Relaxed structures: PbSiGe2

Shear strain was applied to PbSiGe2 between [100] and [001]. The strain is the decrease of the right angle between them, in hundredths of a radian. Indices refer to the conventional cell of the ordered crystal (Pmm2). On the tetragonal axes of the simpler crystal in which Si and Ge aren't told apart, [001] is of the type <001> and [100] is of the type <100>. Only the atoms relaxed in the strained cells.

PbSiGe2 (Pmm2), relaxed in LDA (CP2K):
{"group": "Pmm2", "cell": {"a": 4.088, "b": 4.119, "c": 5.85}, "sites": [["Ge", "1a", 0, 0, 0.9771], ["Ge", "1b", 0, 0.5, 0.746], ["Pb", "1c", 0.5, 0, 0.255], ["Si", "1d", 0.5, 0.5, 0.5218]]}

PbSiGe2 (Pmm2), +2.25% shear strain between [100] and [001], relaxed in PBEsol (VASP):
{"group": "Pm", "cell": {"a": 4.145, "b": 4.188, "c": 5.989, "beta": 91.29}, "sites": [["Ge", "1a", 0.999, 0, 0.9735], ["Ge", "1b", 0.0001, 0.5, 0.7453], ["Pb", "1a", 0.505, 0, 0.2567], ["Si", "1b", 0.496, 0.5, 0.5246]]}

PbSiGe2 (Pmm2), +2.25% shear strain between [100] and [001], relaxed in LDA (CP2K):
{"group": "Pm", "cell": {"a": 4.088, "b": 4.119, "c": 5.851, "beta": 91.29}, "sites": [["Ge", "1a", 0.9992, 0, 0.9771], ["Ge", "1b", 0, 0.5, 0.746], ["Pb", "1a", 0.5044, 0, 0.2551], ["Si", "1b", 0.4964, 0.5, 0.5217]]}

PbSiGe2 (Pmm2), +4.5% shear strain between [100] and [001], relaxed in PBEsol (VASP):
{"group": "Pm", "cell": {"a": 4.146, "b": 4.188, "c": 5.99, "beta": 92.58}, "sites": [["Ge", "1a", 0.998, 0, 0.9732], ["Ge", "1b", 0.0001, 0.5, 0.7453], ["Pb", "1a", 0.5102, 0, 0.257], ["Si", "1b", 0.4917, 0.5, 0.5244]]}

PbSiGe2 (Pmm2), +4.5% shear strain between [100] and [001], relaxed in LDA (CP2K):
{"group": "Pm", "cell": {"a": 4.088, "b": 4.119, "c": 5.852, "beta": 92.58}, "sites": [["Ge", "1a", 0.9989, 0, 0.977], ["Ge", "1b", 0.9996, 0.5, 0.7461], ["Pb", "1a", 0.5093, 0, 0.2554], ["Si", "1b", 0.4923, 0.5, 0.5215]]}

PbSiGe2 (Pmm2), +6.75% shear strain between [100] and [001], relaxed in PBEsol (VASP):
{"group": "Pm", "cell": {"a": 4.147, "b": 4.188, "c": 5.992, "beta": 93.87}, "sites": [["Ge", "1a", 0.997, 0, 0.9729], ["Ge", "1b", 0.0002, 0.5, 0.7453], ["Pb", "1a", 0.5154, 0, 0.2576], ["Si", "1b", 0.4873, 0.5, 0.5241]]}

PbSiGe2 (Pmm2), +6.75% shear strain between [100] and [001], relaxed in LDA (CP2K):
{"group": "Pm", "cell": {"a": 4.09, "b": 4.119, "c": 5.854, "beta": 93.87}, "sites": [["Ge", "1a", 0.9969, 0, 0.9766], ["Ge", "1b", 0.0008, 0.5, 0.7462], ["Pb", "1a", 0.5128, 0, 0.2559], ["Si", "1b", 0.4895, 0.5, 0.5213]]}
